Relaxed structures: URuGa5

A uniaxial stress strained URuGa5 along [001]. Positive strain is tensile. Indices refer to the conventional cell of the ordered crystal (P4/mmm). The atoms and the rest of the lattice relaxed, so that the only stress is the imposed one.

URuGa5 (P4/mmm), +0.8% uniaxial strain along [001], spin-polarized, relaxed in PBEsol:
{"group": "P4/mmm", "cell": {"a": 4.276, "c": 6.726}, "sites": [["Ga", "1c", 0.5, 0.5, 0], ["Ga", "4i", 0, 0.5, 0.301], ["Ru", "1b", 0, 0, 0.5], ["U", "1a", 0, 0, 0]]}

URuGa5 (P4/mmm), +1.6% uniaxial strain along [001], spin-polarized, relaxed in PBEsol:
{"group": "P4/mmm", "cell": {"a": 4.264, "c": 6.779}, "sites": [["Ga", "1c", 0.5, 0.5, 0], ["Ga", "4i", 0, 0.5, 0.301], ["Ru", "1b", 0, 0, 0.5], ["U", "1a", 0, 0, 0]]}

URuGa5 (P4/mmm), +2.4% uniaxial strain along [001], spin-polarized, relaxed in PBEsol:
{"group": "P4/mmm", "cell": {"a": 4.252, "c": 6.832}, "sites": [["Ga", "1c", 0.5, 0.5, 0], ["Ga", "4i", 0, 0.5, 0.3011], ["Ru", "1b", 0, 0, 0.5], ["U", "1a", 0, 0, 0]]}

URuGa5 (P4/mmm), +2.4% uniaxial strain along [001], other dimensions held, spin-polarized, relaxed in PBEsol:
{"group": "P4/mmm", "cell": {"a": 4.289, "c": 6.832}, "sites": [["Ga", "1c", 0.5, 0.5, 0], ["Ga", "4i", 0, 0.5, 0.3018], ["Ru", "1b", 0, 0, 0.5], ["U", "1a", 0, 0, 0]]}
